Orthorhombic Cs2RbAgF4 from first principles

Cs2RbAgF4 was modelled from Cs3AgF4 (Immm) by replacing 33.3% of the Cs by Rb in an ordered pattern.

How was it computed?
We optimised the atoms and lattice with plane-wave r2SCAN in our DFT code, keeping the symmetry. We then ran the hybrid HSE06 (VASP) on the result. For comparison we relaxed it with PBEsol (our DFT code).

Computing times, on virtual CPUs of a shared AMD EPYC server
Method | k-points | One run
r2SCAN (our DFT code) | 6×6×6 | 62 s on 1 CPU
PBEsol (our DFT code) | 6×6×6 | 40 s on 1 CPU
TPSS (VASP) | 6×6×6 | not given
PBEsol0 (our DFT code) | 3×3×3 | 79 s on 1 CPU
HSE06 (VASP) | 3×3×3 | not given
One run is the wall time to compute the 8-atom cell from scratch, at fixed geometry with those k-points, plus any analysis of its bands, orbitals and charges, which differs between methods.

A machine-learned potential finds that this structure, once disturbed, distorts and gains at least 12 meV per atom.

Where are the atoms?
data_Cs2RbAgF4
_symmetry_space_group_name_H-M 'Immm'
_symmetry_Int_Tables_number 71
_cell_length_a 3.894
_cell_length_b 6.817
_cell_length_c 13.851
_cell_angle_alpha 90
_cell_angle_beta 90
_cell_angle_gamma 90
loop_
_atom_site_label
_atom_site_fract_x
_atom_site_fract_y
_atom_site_fract_z
F1 0 0.2502 0.3865
Ag1 0 0 0.5
Rb1 0 0 0
Cs1 0 0.5 0.215

Cs has 6 F at 2.92 to 2.95 Å; Rb has 8 F at 3.03 Å; Ag has 4 F at 2.32 Å.

What does the calculation predict?
Property | r2SCAN | HSE06 | PBEsol
Band gap (eV) | 2.72 | 4.05 | 2.17
Formation energy (eV/atom) | −2.403 | n/a | −2.188
Volume per atom (Å³) | 22.98 | n/a | 22.51
Mean static permittivity | 7.7 | n/a | 9.3
Harmonic-mean electron mass (m_e) | 0.663 | n/a | 0.619
Mean electronic permittivity | 2.44 | n/a | 2.63

In r2SCAN the gap is direct; the valence edge is mainly Ag d and F p. LDA in the program VASP disagrees on the volume per atom, giving 20.71 Å³.

What is known of its stability?
At 0 K, r2SCAN finds no imaginary vibration at the zone centre, though PBEsol finds it unstable against strain.